Crystal record: Nb4TaC4 (I4/m)

Nb4TaC4 was modelled from Hf4ZrC4 (I4/m) by replacing Hf by Nb, then replacing Zr by Ta.

VASP relaxed the cell in r2SCAN, with PBE PAW potentials (C, Nb_sv, Ta_pv), a 520 eV cutoff, Gaussian smearing of 0.1 eV. A copy was also relaxed with PBEsol (VASP) and the machine-learned potential MACE-MPA-0.

Computing times, on virtual CPUs of a shared Intel Xeon server
Method | k-points | One run
r2SCAN (VASP) | 8×8×8 | not given
r2SCAN (GPAW) | 8×8×8 | 2.5 min on 8 CPUs
PBEsol (VASP) | 8×8×8 | not given
revTPSS (VASP) | 8×8×8 | not given
r2SCAN-L (VASP) | 8×8×8 | not given
MACE-MPA-0 | n/a | under 1 s on 1 CPU
PBEsol+DMFT (w2dynamics) | 8×8×8 | not given
One run is the wall time to compute the 9-atom cell from scratch, at fixed geometry with those k-points, plus any analysis of its bands, orbitals and charges, which differs between methods. DMFT's k-points and times are for primitive cells, which can have fewer atoms, and one run covers its bands and all the iterations of its loop.

The formation energy's elemental references include diamond-cubic C. The density of states is a broadened average over interpolated bands, and can be 20% or more from the value at the Fermi level itself.

The crystal is tetragonal (I4/m). Its primitive cell in JSON:
{"lattice_angstrom": [[-3.4987, 3.4987, 2.2575], [3.4987, -3.4987, 2.2575], [3.4987, 3.4987, -2.2575]], "species": ["C", "C", "C", "C", "Ta", "Nb", "Nb", "Nb", "Nb"], "fractional": [[0.0971, 0.701, 0.7981], [0.9029, 0.299, 0.2019], [0.299, 0.0971, 0.3961], [0.701, 0.9029, 0.6039], [0.0, 0.0, 0.0], [0.1919, 0.3921, 0.584], [0.8081, 0.6079, 0.416], [0.6079, 0.1919, 0.7998], [0.3921, 0.8081, 0.2002]]}

Property | r2SCAN | PBEsol | MACE-MPA-0
Formation energy (eV/atom) | −0.719 | −0.667 | −0.589
Volume per atom (Å³) | 12.28 | 12.02 | 12.43
Bulk modulus (GPa) | n/a | n/a | 267
Density of states at E_F (states/eV per atom) | 0.33 | 0.35 | n/a

It has no band gap in r2SCAN, and the states at the Fermi level are mainly Nb d and Ta d. Dynamical mean-field theory (PBEsol+DMFT in w2dynamics; U = 3 eV and J = 0.48 eV on Nb d) describes the paramagnet at 600 K. Such results depend on U and J. The paramagnet is a Fermi liquid. It has a mass enhancement of 1.0 and no large unscreened d moment.

At 0 K, MACE-MPA-0 finds no imaginary vibration in a supercell of 72 atoms.